Orthorhombic Co5NiSi3 from first principles

Co5NiSi3 was built from Pt5NiSi3 (Amm2; itself made from Pt2Si by substitution) by replacing Pt by Co.

Method
PBEsol: plane-wave DFT (VASP), gave the structure
MACE-MPA-0: machine-learned potential, relaxed for itself

Computing times, on virtual CPUs of a shared server
Method | k-points | One run
PBEsol (VASP) | 9×6×6 | 2.7 min on 2 CPUs
MACE-MPA-0 | n/a | under 1 s on 1 CPU
One run is the wall time to compute the 9-atom cell from scratch, at fixed geometry with those k-points, plus any analysis of its bands, orbitals and charges, which differs between methods.

Bulk Co5NiSi3 was computed with parallel spins. At its relaxed geometry under PBEsol, the lower of two antiparallel starts ends about 20 meV per magnetic atom higher, and no other order was tried.

Structure
The crystal is orthorhombic (Amm2). Its primitive cell in JSON:
{"lattice_angstrom": [[3.3692, 0.0, 0.0], [0.0, -5.0523, -2.8783], [0.0, 5.0523, -2.8783]], "species": ["Si", "Si", "Si", "Ni", "Co", "Co", "Co", "Co", "Co"], "fractional": [[0.0, 0.67, 0.3346], [0.0, 0.3346, 0.67], [0.5, 0.995, 0.995], [0.5, 0.4023, 0.4023], [0.5, 0.0037, 0.5961], [0.5, 0.5961, 0.0037], [0.0, 0.2538, 0.0006], [0.0, 0.0006, 0.2538], [0.0, 0.7439, 0.7439]]}

Stability
At 0 K, MACE-MPA-0 finds no imaginary vibration in a supercell of 18 atoms.

Properties
Property | Method and value
Formation energy (eV/atom) | PBEsol gives −0.425, MACE-MPA-0 gives −0.380
Spin moment per atom (μB) | PBEsol gives 0.41
Volume per atom (Å³) | PBEsol gives 10.89, MACE-MPA-0 gives 11.15
Bulk modulus (GPa) | MACE-MPA-0 gives 206

It has no band gap in PBEsol, and the states at the Fermi level are mainly Co d.